Trigonal MgHg5S3Se3 from first principles

MgHg5S3Se3 was built from MgCd5S3Se3 (P3m1; itself made from CdS by substitution) by replacing Cd by Hg.

Quantum ESPRESSO relaxed the cell in PBE, with GBRV 1.5 ultrasoft PBE pseudopotentials, cutoffs of 45 Ry for the orbitals and 360 Ry for the density, and Gaussian smearing of 0.02 eV. A copy was also relaxed with the machine-learned potential SevenNet-0.

Computing times, on virtual CPUs of a shared server
Method | k-points | One run
PBE (Quantum ESPRESSO) | 7×7×1 | 2.5 min on 6 CPUs
r2SCAN (VASP) | 7×7×1 | not given
SevenNet-0 | n/a | under 1 s on 1 CPU
One run is the wall time to compute the 12-atom cell from scratch, at fixed geometry with those k-points, plus any analysis of its bands, orbitals and charges, which differs between methods.

The formation energy's elemental references include the S8 molecule.

data_MgHg5S3Se3
_symmetry_space_group_name_H-M 'P3m1'
_symmetry_Int_Tables_number 156
_cell_length_a 4.303
_cell_length_b 4.303
_cell_length_c 21.076
_cell_angle_alpha 90
_cell_angle_beta 90
_cell_angle_gamma 120
loop_
_atom_site_label
_atom_site_fract_x
_atom_site_fract_y
_atom_site_fract_z
Mg1 0.3333 0.6667 0.0003
S1 0.3333 0.6667 0.1178
S2 0.3333 0.6667 0.4557
S3 0.6667 0.3333 0.9711
Se1 0.6667 0.3333 0.2849
Se2 0.6667 0.3333 0.6235
Se3 0.3333 0.6667 0.7994
Hg1 0.6667 0.3333 0.1559
Hg2 0.6667 0.3333 0.4942
Hg3 0.3333 0.6667 0.3322
Hg4 0.6667 0.3333 0.8479
Hg5 0.3333 0.6667 0.671

Mg has 4 S at 2.48 to 2.56 Å.

Property | PBE | SevenNet-0
Formation energy (eV/atom) | −0.359 | −0.364
Volume per atom (Å³) | 28.16 | 28.25
Bulk modulus (GPa) | n/a | 45

It has no band gap in PBE.

At 0 K, SevenNet-0 finds no imaginary vibration in a supercell of 48 atoms.